Relaxed structures: Ta2Ge

Films of Ta2Ge with (101) faces were cut to different thicknesses. Each has the bulk's composition, and bare surfaces. The in-plane lattice was held at the bulk's, and all atoms relaxed.

Ta2Ge (I4/mcm), relaxed in r2SCAN:
{"group": "I4/mcm", "cell": {"a": 6.191, "c": 5.239}, "sites": [["Ge", "4a", 0, 0, 0.25], ["Ta", "8h", 0.161, 0.339, 0.5]]}

Ta2Ge (I4/mcm), relaxed in PBEsol:
{"group": "I4/mcm", "cell": {"a": 6.158, "c": 5.219}, "sites": [["Ge", "4a", 0, 0, 0.25], ["Ta", "8h", 0.1607, 0.3393, 0.5]]}

Ta2Ge (I4/mcm), relaxed in r2SCAN+D3(BJ):
{"group": "I4/mcm", "cell": {"a": 6.168, "c": 5.21}, "sites": [["Ge", "4a", 0, 0, 0.25], ["Ta", "8h", 0.1609, 0.3391, 0.5]]}

The (101) surface of Ta2Ge (I4/mcm), 4.0 Å film, relaxed in r2SCAN:
6
Lattice="5.1015 0.0017 0 -1.3465 4.9206 0 0 0 15.7022" pbc="T T F"
Ge -0.722 4.436 6.426
Ta 0.645 2.107 6.779
Ta 3.236 0.159 7.505
Ta 3.215 2.707 8.197
Ta 0.704 0.757 8.923
Ge 0.724 3.349 9.276

The (101) surface of Ta2Ge (I4/mcm), 4.0 Å film, relaxed in PBEsol:
6
Lattice="5.0768 0 0 -1.3415 4.8964 0 0 0 15.7022" pbc="T T F"
Ge -0.718 4.403 6.437
Ta 0.653 2.095 6.785
Ta 3.222 0.159 7.51
Ta 3.196 2.691 8.192
Ta 0.688 0.755 8.917
Ge 0.718 3.343 9.265

The (101) surface of Ta2Ge (I4/mcm), 4.0 Å film, relaxed in r2SCAN+D3(BJ):
6
Lattice="5.0805 0.0035 0 -1.3392 4.9008 0 0 0 15.7022" pbc="T T F"
Ge -0.723 4.417 6.417
Ta 0.655 2.102 6.779
Ta 3.217 0.157 7.499
Ta 3.207 2.7 8.203
Ta 0.69 0.752 8.923
Ge 0.728 3.338 9.285

The (101) surface of Ta2Ge (I4/mcm), 6.0 Å film, relaxed in r2SCAN:
9
Lattice="5.1015 0.0017 0 -1.3465 4.9206 0 0 0 17.693" pbc="T T F"
Ge -0.557 4.324 6.525
Ta 0.624 1.952 6.78
Ta 3.377 0.235 7.4
Ta 3.243 2.677 8.394
Ge 0.706 3.419 8.847
Ta 0.667 0.75 9.299
Ta 3.378 0.235 10.293
Ta -0.687 2.952 10.913
Ge 1.913 2.44 11.168

The (101) surface of Ta2Ge (I4/mcm), 6.0 Å film, relaxed in PBEsol:
9
Lattice="5.0768 0 0 -1.3415 4.8964 0 0 0 17.693" pbc="T T F"
Ge -0.58 4.281 6.551
Ta 0.692 1.936 6.789
Ta 3.348 0.233 7.389
Ta 3.221 2.665 8.42
Ge 0.705 3.406 8.847
Ta 0.667 0.741 9.273
Ta 3.365 0.22 10.304
Ta -0.71 3.005 10.904
Ge 1.888 2.398 11.142

The (101) surface of Ta2Ge (I4/mcm), 6.0 Å film, relaxed in r2SCAN+D3(BJ):
9
Lattice="5.0805 0.0035 0 -1.3392 4.9008 0 0 0 17.693" pbc="T T F"
Ge -0.563 4.302 6.527
Ta 0.651 1.948 6.78
Ta 3.354 0.232 7.385
Ta 3.23 2.666 8.401
Ge 0.706 3.408 8.847
Ta 0.662 0.746 9.292
Ta 3.363 0.225 10.308
Ta -0.688 2.969 10.913
Ge 1.903 2.42 11.166

The (101) surface of Ta2Ge (I4/mcm), 8.0 Å film, relaxed in r2SCAN:
12
Lattice="5.1015 0.0017 0 -1.3465 4.9206 0 0 0 19.6839" pbc="T T F"
Ge -0.642 4.309 6.481
Ta 0.633 1.948 6.781
Ta 3.3 0.191 7.33
Ta 3.3 2.666 8.41
Ge 0.712 3.396 8.895
Ta 0.655 0.658 9.144
Ta 3.389 0.15 10.54
Ge 1.986 2.333 10.789
Ta -0.602 3.063 11.274
Ta 0.744 0.617 12.354
Ta 2.065 3.781 12.903
Ge 3.34 1.42 13.203

The (101) surface of Ta2Ge (I4/mcm), 8.0 Å film, relaxed in PBEsol:
12
Lattice="5.0768 0 0 -1.3415 4.8964 0 0 0 19.6839" pbc="T T F"
Ge -0.636 4.273 6.505
Ta 0.646 1.931 6.796
Ta 3.294 0.191 7.345
Ta 3.276 2.654 8.424
Ge 0.702 3.386 8.896
Ta 0.651 0.664 9.152
Ta 3.373 0.138 10.532
Ge 1.981 2.313 10.788
Ta -0.593 3.045 11.26
Ta 0.731 0.612 12.339
Ta 2.037 3.768 12.888
Ge 3.319 1.426 13.179

The (101) surface of Ta2Ge (I4/mcm), 8.0 Å film, relaxed in r2SCAN+D3(BJ):
12
Lattice="5.0805 0.0035 0 -1.3392 4.9008 0 0 0 19.6839" pbc="T T F"
Ge -0.652 4.295 6.484
Ta 0.66 1.953 6.78
Ta 3.268 0.187 7.319
Ta 3.287 2.654 8.41
Ge 0.709 3.385 8.901
Ta 0.65 0.659 9.14
Ta 3.378 0.147 10.544
Ge 1.98 2.322 10.783
Ta -0.598 3.053 11.274
Ta 0.76 0.62 12.365
Ta 2.029 3.754 12.904
Ge 3.341 1.412 13.2

The (101) surface of Ta2Ge (I4/mcm), 10.0 Å film, relaxed in r2SCAN:
15
Lattice="5.1015 0.0017 0 -1.3465 4.9206 0 0 0 21.6748" pbc="T T F"
Ge -0.579 4.29 6.477
Ta 0.608 1.916 6.775
Ta 3.388 0.192 7.376
Ta 3.332 2.667 8.423
Ge 0.75 3.388 8.845
Ta 0.713 0.668 9.166
Ta 3.416 0.107 10.485
Ge 2.034 2.365 10.837
Ta -0.509 3.101 11.19
Ta 0.746 0.643 12.509
Ge 3.36 1.397 12.83
Ta 1.982 3.696 13.251
Ta -0.419 3.096 14.298
Ta 1.978 0.871 14.9
Ge 4.581 0.353 15.198

The (101) surface of Ta2Ge (I4/mcm), 10.0 Å film, relaxed in PBEsol:
15
Lattice="5.0768 0 0 -1.3415 4.8964 0 0 0 21.6748" pbc="T T F"
Ge -0.592 4.258 6.503
Ta 0.629 1.904 6.794
Ta 3.361 0.194 7.382
Ta 3.312 2.651 8.443
Ge 0.74 3.379 8.854
Ta 0.707 0.671 9.175
Ta 3.401 0.107 10.483
Ge 2.023 2.352 10.837
Ta -0.506 3.088 11.192
Ta 0.75 0.639 12.5
Ge 3.353 1.386 12.821
Ta 1.971 3.674 13.232
Ta -0.412 3.072 14.293
Ta 1.96 0.889 14.881
Ge 4.552 0.334 15.171

The (101) surface of Ta2Ge (I4/mcm), 10.0 Å film, relaxed in r2SCAN+D3(BJ):
15
Lattice="5.0805 0.0035 0 -1.3392 4.9008 0 0 0 21.6748" pbc="T T F"
Ge -0.583 4.268 6.487
Ta 0.646 1.913 6.781
Ta 3.36 0.187 7.364
Ta 3.315 2.652 8.429
Ge 0.743 3.379 8.852
Ta 0.706 0.672 9.168
Ta 3.401 0.106 10.485
Ge 2.025 2.355 10.837
Ta -0.507 3.087 11.19
Ta 0.751 0.638 12.507
Ge 3.352 1.389 12.823
Ta 1.971 3.678 13.246
Ta -0.418 3.07 14.311
Ta 1.964 0.908 14.893
Ge 4.56 0.344 15.187
